Relaxed structures: FeNi2S4

Biaxial strain was applied to FeNi2S4 in the (111) plane. Positive strain is tensile. The atoms and the rest of the lattice relaxed, so that the only stress is the imposed one.

FeNi2S4 (Fd-3m), relaxed in PBEsol (VASP):
{"group": "Fd-3m", "origin": 2, "cell": {"a": 9.244}, "sites": [["Fe", "8a", 0.125, 0.125, 0.125], ["Ni", "16d", 0, 0, 0.5], ["S", "32e", 0.0051, 0.0051, 0.7449]]}

FeNi2S4 (Fd-3m), -1.5% biaxial strain in the (111) plane, relaxed in PBEsol (VASP):
{"group": "R-3m", "cell": {"a": 6.438, "c": 16.283}, "sites": [["Fe", "6c", 0, 0, 0.1269], ["Ni", "3b", 0, 0, 0.5], ["Ni", "9e", 0, 0.5, 0], ["S", "6c", 0, 0, 0.2544], ["S", "18h", 0.0143, 0.5071, 0.2518]]}

FeNi2S4 (Fd-3m), -0.75% biaxial strain in the (111) plane, relaxed in PBEsol (VASP):
{"group": "R-3m", "cell": {"a": 6.487, "c": 16.146}, "sites": [["Fe", "6c", 0, 0, 0.126], ["Ni", "3b", 0, 0, 0.5], ["Ni", "9e", 0, 0.5, 0], ["S", "6c", 0, 0, 0.2548], ["S", "18h", 0.014, 0.507, 0.2518]]}

FeNi2S4 (Fd-3m), +0.75% biaxial strain in the (111) plane, relaxed in PBEsol (VASP):
{"group": "R-3m", "cell": {"a": 6.585, "c": 15.88}, "sites": [["Fe", "6c", 0, 0, 0.124], ["Ni", "3b", 0, 0, 0.5], ["Ni", "9e", 0, 0.5, 0], ["S", "6c", 0, 0, 0.2554], ["S", "18h", 0.0135, 0.5067, 0.2517]]}

FeNi2S4 (Fd-3m), +1.5% biaxial strain in the (111) plane, relaxed in PBEsol (VASP):
{"group": "R-3m", "cell": {"a": 6.634, "c": 15.745}, "sites": [["Fe", "6c", 0, 0, 0.1229], ["Ni", "3b", 0, 0, 0.5], ["Ni", "9e", 0, 0.5, 0], ["S", "6c", 0, 0, 0.2557], ["S", "18h", 0.0132, 0.5066, 0.2516]]}

FeNi2S4 (Fd-3m), +1.5% biaxial strain in the (111) plane, other dimensions held, relaxed in PBEsol (VASP):
{"group": "R-3m", "cell": {"a": 6.634, "c": 16.011}, "sites": [["Fe", "6c", 0, 0, 0.124], ["Ni", "3b", 0, 0, 0.5], ["Ni", "9e", 0, 0.5, 0], ["S", "6c", 0, 0, 0.2554], ["S", "18h", 0.0135, 0.5067, 0.2517]]}
